Computed properties of Li4GeO4 (P-1)

Li4GeO4 was built from Li4SiO4 (P-1) by replacing Si by Ge.

We optimised the atoms and lattice with plane-wave PBEsol in VASP, keeping the symmetry. We then ran the hybrid PBE0@PBE (GPAW) on the result. For comparison we relaxed it with the machine-learned potential MACE-MPA-0.

Computing times, on virtual CPUs of a shared server
Method | k-points | One run
PBEsol (VASP) | 5×5×3 | not given
SCAN (GPAW) | 5×5×3 | 14 min on 8 CPUs
PBE0@PBE (GPAW) | 3×3×2 | 5.5 min on 2 CPUs
MACE-MPA-0 | n/a | 1.1 s on 1 CPU
One run is the wall time to compute the 18-atom cell from scratch, at fixed geometry with those k-points, plus any analysis of its bands, orbitals and charges, which differs between methods.

The crystal is triclinic (P-1). Its primitive cell in extended XYZ format, in Å:
18
Lattice="5.1617 0.0137 0.0006 1.9267 4.7592 -0.0339 2.5173 0.0175 7.1966" pbc="T T T"
Li 5.364 3.525 0.013
Li 4.241 1.265 7.15
Li 5.202 3.64 3.154
Li 4.404 1.151 4.009
Li 1.987 1.205 2.965
Li 7.619 3.585 4.198
Li 4.061 1.029 1.461
Li 5.544 3.761 5.702
O 7.229 4.774 5.771
O 2.377 0.016 1.393
O 3.512 2.451 2.719
O 6.093 2.339 4.445
O 6.945 4.631 2.659
O 2.66 0.159 4.504
O 2.149 3.151 0.154
O 7.457 1.639 7.009
Ge 6.699 1.065 5.543
Ge 2.907 3.726 1.621

At 0 K, MACE-MPA-0 finds no imaginary vibration in a supercell of 72 atoms.

Property | PBEsol | PBE0@PBE | MACE-MPA-0
Band gap (eV) | 3.97 | 6.56 | n/a
Formation energy (eV/atom) | −2.047 | n/a | −2.092
Volume per atom (Å³) | 9.81 | n/a | 10.32
Bulk modulus (GPa) | n/a | n/a | 73

In PBEsol the gap is indirect; the valence edge is mainly O p; the conduction edge is mainly O s and O p.

A sample of this composition has been made, with a cell that fits Cmcm (Yang et al., 2021).